Relaxed structures: MgCd2ZnS2O2

One point defect at a time was put into MgCd2ZnS2O2: Cd vacancy; Zn interstitial. The perfect cell has 32 atoms. Its lattice was held, and the atoms relaxed.

A neutral Cd vacancy in MgCd2ZnS2O2 (Amm2), 32-atom cell, spin-polarized, relaxed in PBE (doubtful: the result may have an error that comes from the set-up or the analysis):
31
Lattice="0 8.7855 0 0 0 -9.3587 -7.6225 4.3927 -4.6793" pbc="T T T"
Mg -5.647 4.378 -12.756
S -3.847 4.384 -11.165
Zn -5.743 8.774 -10.719
O -1.941 7.366 -9.473
O -1.909 1.436 -9.403
Cd -3.831 2.57 -9.357
Cd -3.81 6.175 -9.372
O -5.486 7.485 -9.311
O -5.751 10.247 -9.285
Cd 0 6.305 -9.119
Mg -1.976 8.771 -8.077
Mg -5.735 8.811 -7.906
S 0 4.327 -7.391
S -3.761 4.404 -7.449
S 0 8.082 -6.892
S -3.776 8.776 -6.485
Zn -5.734 4.391 -6.208
Zn -1.879 4.382 -6.039
O -5.682 11.759 -4.793
O -5.714 5.829 -4.724
Cd -3.792 6.963 -4.677
Cd -3.812 10.568 -4.692
O -2.136 3.092 -4.631
O -1.872 5.854 -4.605
Cd 0 7.071 -4.55
Mg -1.887 4.418 -3.227
S 0 0.144 -2.832
S -3.862 8.797 -2.77
S 0 4.543 -1.7
Zn -1.889 8.784 -1.529
Cd 0 2.584 -0.072

A neutral Zn interstitial in MgCd2ZnS2O2 (Amm2), 32-atom cell, relaxed in PBE:
33
Lattice="0 8.7855 0 0 0 -9.3587 -7.6225 4.3927 -4.6793" pbc="T T T"
Mg -5.654 4.189 -12.823
S -3.965 4.405 -11.119
Cd -7.597 5.965 -10.94
Zn -5.795 8.864 -10.641
O -1.998 7.26 -9.598
O -1.924 1.357 -9.354
Cd -0.001 2.472 -9.289
Cd -3.756 2.613 -9.29
Cd -3.956 6.231 -9.331
Cd -0.001 6.196 -9.281
O -5.722 10.332 -9.223
O -5.761 7.499 -9.1
Mg -1.968 8.586 -8.14
Mg -5.618 8.984 -7.805
S -0.001 4.345 -7.434
S -3.692 4.452 -7.408
S 0 7.788 -7.009
S -3.66 8.795 -6.438
Zn -5.66 4.383 -6.225
Zn -1.828 4.471 -5.964
O -5.625 11.65 -4.923
O -5.701 5.748 -4.676
Cd -3.666 10.622 -4.654
Cd -3.87 7.005 -4.607
Cd -0.002 7.134 -4.563
O -1.903 5.937 -4.544
O -1.859 3.103 -4.425
Zn -0.001 2.425 -3.81
Mg -2.006 4.588 -3.128
S -0.002 0.236 -2.79
S -3.933 8.846 -2.728
S -0.002 4.223 -1.81
Zn -1.966 8.776 -1.543
